Relaxed structures: GeSi9

One point defect at a time was put into GeSi9: Si vacancy (site 1 of 9); Si vacancy (site 8 of 9); Si interstitial. The perfect cell has 30 atoms. Its lattice was held, and the atoms relaxed.

GeSi9 (Cm), relaxed in PBE (GPAW):
{"group": "Cm", "cell": {"a": 6.74, "b": 3.892, "c": 16.032, "beta": 98.06}, "sites": [["Ge", "2a", 0.45, 0, 0.3499], ["Si", "2a", 0.001, 0.5, 0.503], ["Si", "2a", 0.0494, 0, 0.148], ["Si", "2a", 0.0989, 0, 0.2969], ["Si", "2a", 0.1498, 0.5, 0.9493], ["Si", "2a", 0.1996, 0.5, 0.0987], ["Si", "2a", 0.2502, 0, 0.7507], ["Si", "2a", 0.3, 0, 0.9001], ["Si", "2a", 0.3507, 0.5, 0.552], ["Si", "2a", 0.4004, 0.5, 0.7014]]}

A neutral Si vacancy (site 1 of 9) in GeSi9 (Cm), 30-atom cell, spin-polarized, relaxed in PBE (GPAW):
29
Lattice="-5.8374 -3.3702 0 5.8374 -3.3702 0 1.9458 1.1234 15.8742" pbc="T T T"
Si 0.001 -4.518 0.675
Si -1.932 -1.115 0.673
Si 1.925 -1.111 0.675
Si -0.003 -2.258 1.468
Si -3.886 -2.244 1.482
Si 3.881 -2.243 1.468
Si -0.002 -2.255 3.871
Si -3.89 -2.246 3.889
Si 3.884 -2.244 3.871
Si -1.941 -3.377 4.683
Si 1.942 -3.363 4.683
Si -0.009 -0.005 4.669
Si -1.939 -3.375 7.089
Si 1.944 -3.362 7.089
Si -0.005 -0.003 7.076
Si 0.023 -4.509 7.888
Si -1.968 -1.136 7.884
Si 1.944 -1.095 7.888
Ge 0.245 -4.643 10.371
Ge -2.162 -1.248 10.364
Ge 1.939 -0.836 10.371
Si 0.007 -2.255 11.034
Si 3.888 -2.237 11.034
Si -3.891 -2.247 13.275
Si 0.002 -2.247 13.396
Si 3.892 -2.245 13.396
Si -1.964 -3.356 14.14
Si 1.949 -3.393 14.14
Si 0.017 0.01 14.141

A neutral Si vacancy (site 8 of 9) in GeSi9 (Cm), 30-atom cell, relaxed in PBE (GPAW):
29
Lattice="-5.8374 -3.3702 0 5.8374 -3.3702 0 1.9458 1.1234 15.8742" pbc="T T T"
Si -0.008 -4.498 0.809
Si 1.938 -1.128 0.809
Si 3.885 -2.39 1.456
Si -3.805 -2.197 1.485
Si -0.127 -2.181 1.456
Si 3.884 -2.286 3.856
Si -3.879 -2.24 3.874
Si -0.038 -2.233 3.856
Si -1.953 -3.388 4.672
Si 1.927 -3.368 4.672
Si -0.005 -0.003 4.692
Si -1.945 -3.38 7.08
Si 1.938 -3.364 7.08
Si 0.004 0.003 7.101
Si 0 -4.485 7.894
Si -1.953 -1.127 7.875
Si 1.953 -1.128 7.894
Ge -1.951 -1.126 10.345
Ge 0.006 -4.474 10.36
Ge 1.966 -1.128 10.36
Si -3.907 -2.255 11.217
Si 3.924 -2.262 11.222
Si 0.004 -2.211 11.222
Si -3.915 -2.26 13.614
Si 3.946 -2.266 13.627
Si 0.011 -2.19 13.627
Si -1.935 -3.363 14.325
Si 1.957 -3.364 14.325
Si 0.023 0.013 14.598

A neutral Si interstitial in GeSi9 (Cm), 30-atom cell, relaxed in PBE (GPAW):
31
Lattice="-5.8374 -3.3702 0 5.8374 -3.3702 0 1.9458 1.1234 15.8742" pbc="T T T"
Si 0.002 -4.496 0.827
Si -1.93 -1.114 0.831
Si 1.945 -1.121 0.827
Si -3.883 -2.242 1.569
Si 0.005 -2.247 1.608
Si 3.894 -2.242 1.608
Si -3.89 -2.246 3.915
Si -0.003 -2.249 3.972
Si 3.888 -2.249 3.972
Si -1.964 -3.361 4.708
Si 1.944 -3.39 4.708
Si 0.017 0.01 4.697
Si 0.122 0.071 7.041
Si 1.954 -3.521 7.053
Si -2.072 -3.287 7.053
Si -0.169 -4.395 7.929
Si 1.947 -1.319 7.929
Si -1.77 -1.022 7.939
Si -3.902 -2.253 8.241
Ge -0.058 -4.46 10.375
Ge 1.946 -1.19 10.375
Ge -1.893 -1.093 10.378
Si -3.895 -2.249 11.102
Si -0.002 -2.246 11.27
Si 3.891 -2.25 11.27
Si -3.894 -2.248 13.511
Si 3.889 -2.252 13.61
Si -0.006 -2.246 13.61
Si -1.965 -3.366 14.344
Si 1.94 -3.389 14.344
Si 0.017 0.01 14.345
